Relaxed structures: AgAl6

In AgAl6, one Ag atom in 4 was replaced by Mg, Cu or Zn. All runs used one cell of 28 atoms, in which the atoms and the lattice relaxed.

AgAl6 (C2/m), relaxed in PBEsol (GPAW):
{"group": "C2/m", "cell": {"a": 9.199, "b": 4.04, "c": 6.236, "beta": 97.89}, "sites": [["Ag", "2c", 0, 0, 0.5], ["Al", "4i", 0.0698, 0.5, 0.2097], ["Al", "4i", 0.1438, 0, 0.9259], ["Al", "4i", 0.2174, 0.5, 0.6458]]}

Mg substituting for Ag in AgAl6 (C2/m), 1 in 4, relaxed in PBEsol (GPAW):
{"group": "C2/m", "cell": {"a": 12.741, "b": 8.087, "c": 9.08, "beta": 98.78}, "sites": [["Ag", "2a", 0, 0, 0], ["Ag", "4h", 0, 0.2474, 0.5], ["Al", "4i", 0.0724, 0.5, 0.7128], ["Al", "4i", 0.0734, 0, 0.7148], ["Al", "4i", 0.1451, 0, 0.4289], ["Al", "4i", 0.1452, 0.5, 0.4283], ["Al", "4i", 0.2149, 0.5, 0.1463], ["Al", "4i", 0.2153, 0, 0.1461], ["Al", "8j", 0.0719, 0.2477, 0.2175], ["Al", "8j", 0.1457, 0.2486, 0.9302], ["Al", "8j", 0.2135, 0.2504, 0.6421], ["Mg", "2b", 0, 0.5, 0]]}

Cu substituting for Ag in AgAl6 (C2/m), 1 in 4, relaxed in PBEsol (GPAW):
{"group": "C2/m", "cell": {"a": 12.407, "b": 8.052, "c": 9.153, "beta": 98.08}, "sites": [["Ag", "2a", 0, 0, 0], ["Ag", "4h", 0, 0.25, 0.5], ["Al", "4i", 0.0719, 0.5, 0.7223], ["Al", "4i", 0.0735, 0, 0.7193], ["Al", "4i", 0.1442, 0, 0.4288], ["Al", "4i", 0.1452, 0.5, 0.4313], ["Al", "4i", 0.2106, 0.5, 0.1406], ["Al", "4i", 0.2122, 0, 0.1439], ["Al", "8j", 0.0715, 0.2544, 0.2132], ["Al", "8j", 0.1431, 0.2548, 0.9321], ["Al", "8j", 0.2134, 0.2496, 0.6445], ["Cu", "2b", 0, 0.5, 0]]}

Zn substituting for Ag in AgAl6 (C2/m), 1 in 4, relaxed in PBEsol (GPAW):
{"group": "C2/m", "cell": {"a": 12.653, "b": 8.056, "c": 9.042, "beta": 98.38}, "sites": [["Ag", "2a", 0, 0, 0], ["Ag", "4h", 0, 0.2482, 0.5], ["Al", "4i", 0.0717, 0.5, 0.7174], ["Al", "4i", 0.0734, 0, 0.7174], ["Al", "4i", 0.1446, 0, 0.4286], ["Al", "4i", 0.1447, 0.5, 0.4292], ["Al", "4i", 0.2125, 0.5, 0.1434], ["Al", "4i", 0.214, 0, 0.145], ["Al", "8j", 0.071, 0.2518, 0.214], ["Al", "8j", 0.1444, 0.2517, 0.9309], ["Al", "8j", 0.2136, 0.2496, 0.6437], ["Zn", "2b", 0, 0.5, 0]]}
